Ga2Si2O7 (P21/c)

The starting structure is a calculated one from the Alexandria database (agm005571165).

HSE06: hybrid DFT (our DFT code), gave the structure
G0W0@r2SCAN: many-body GW (VASP), at the HSE06 geometry
r2SCAN: meta-GGA DFT (our DFT code), relaxed for itself
SevenNet-l3i5: machine-learned potential, relaxed for itself

Computing times, on virtual CPUs of a shared AMD EPYC server
Method | k-points | One run
HSE06 (our DFT code) | 5×3×4 | 1.7 min on 2 CPUs
HSE06 (VASP) | 3×2×3 | not given
r2SCAN (our DFT code) | 5×3×4 | 72 s on 1 CPU
r2SCAN+D3(BJ) (our DFT code) | 5×3×4 | 27 s on 1 CPU
HSEsol (our DFT code) | 3×2×2 | 74 s on 1 CPU
G0W0@r2SCAN (VASP) | 4×2×4 | not given
SevenNet-l3i5 | n/a | 1 s on 1 CPU
One run is the wall time to compute the 22-atom cell from scratch, at fixed geometry with those k-points, plus any analysis of its bands, orbitals and charges, which differs between methods. Semilocal runs correct the energies, forces and stresses of HSE06 (VASP) for a coarse k-mesh, and a single run's time leaves them out.

The G0W0@r2SCAN gap is rough, as its basis and k-mesh aren't fully converged.

data_Ga2Si2O7
_symmetry_space_group_name_H-M 'P21/c'
_symmetry_Int_Tables_number 14
_cell_length_a 4.745
_cell_length_b 9.422
_cell_length_c 5.56
_cell_angle_alpha 90
_cell_angle_beta 102.51
_cell_angle_gamma 90
loop_
_atom_site_label
_atom_site_fract_x
_atom_site_fract_y
_atom_site_fract_z
O1 0 0 0
O2 0.1039 0.7924 0.3105
O3 0.2981 0.4935 0.1545
O4 0.4042 0.2979 0.4987
Si1 0.1517 0.3994 0.3322
Ga1 0.3478 0.6838 0.1483

Ga has 5 O at 1.81 to 2.07 Å; Si has 4 O at 1.59 to 1.65 Å.

Property | Method and value
Band gap (eV) | HSE06 gives 5.81, G0W0@r2SCAN gives 6.69, r2SCAN gives 4.62
Formation energy (eV/atom) | HSE06 gives −2.449, r2SCAN gives −2.565, SevenNet-l3i5 gives −2.318
Volume per atom (Å³) | HSE06 gives 11.03, r2SCAN gives 10.95, SevenNet-l3i5 gives 11.38
Bulk modulus (GPa) | SevenNet-l3i5 gives 112
Harmonic-mean electron mass (m_e) | r2SCAN gives 0.402
Shear modulus (GPa) | SevenNet-l3i5 gives 62

In HSE06 the gap is nearly direct; the conduction edge is mainly Ga s and O s.

At 0 K, PBEsol in our DFT code finds no imaginary vibration at the zone centre.